Relaxed structures: PtInGa

One point defect at a time was put into PtInGa: Pt-on-Ga antisite; Pt-on-In antisite; Pt vacancy. The perfect cell has 24 atoms. Its lattice was held, and the atoms relaxed.

A neutral Pt-on-Ga antisite in PtInGa (F-43m), 24-atom cell, relaxed in PBEsol (GPAW):
{"group": "F-43m", "cell": {"a": 12.328}, "sites": [["Ga", "4b", 0, 0, 0.5], ["Ga", "24g", 0.0002, 0.25, 0.75], ["In", "4c", 0.25, 0.25, 0.25], ["In", "4d", 0.25, 0.25, 0.75], ["In", "24f", 0, 0, 0.2457], ["Pt", "4a", 0, 0, 0], ["Pt", "16e", 0.1246, 0.1246, 0.6246], ["Pt", "16e", 0.1276, 0.1276, 0.1276]]}

A neutral Pt-on-In antisite in PtInGa (F-43m), 24-atom cell, relaxed in PBEsol (GPAW):
{"group": "F-43m", "cell": {"a": 12.328}, "sites": [["Ga", "4a", 0, 0, 0], ["Ga", "4b", 0, 0, 0.5], ["Ga", "24g", 0.0044, 0.25, 0.75], ["In", "4c", 0.25, 0.25, 0.25], ["In", "24f", 0, 0, 0.2513], ["Pt", "4d", 0.25, 0.25, 0.75], ["Pt", "16e", 0.1246, 0.1246, 0.1246], ["Pt", "16e", 0.1268, 0.1268, 0.6268]]}

A neutral Pt vacancy in PtInGa (F-43m), 24-atom cell, relaxed in PBEsol (GPAW):
{"group": "F-43m", "cell": {"a": 12.328}, "sites": [["Ga", "16e", 0.1289, 0.1289, 0.3711], ["Ga", "16e", 0.13, 0.13, 0.87], ["In", "16e", 0.1113, 0.1113, 0.1113], ["In", "16e", 0.1238, 0.1238, 0.6238], ["Pt", "4b", 0, 0, 0.5], ["Pt", "24g", 0.0031, 0.25, 0.25]]}
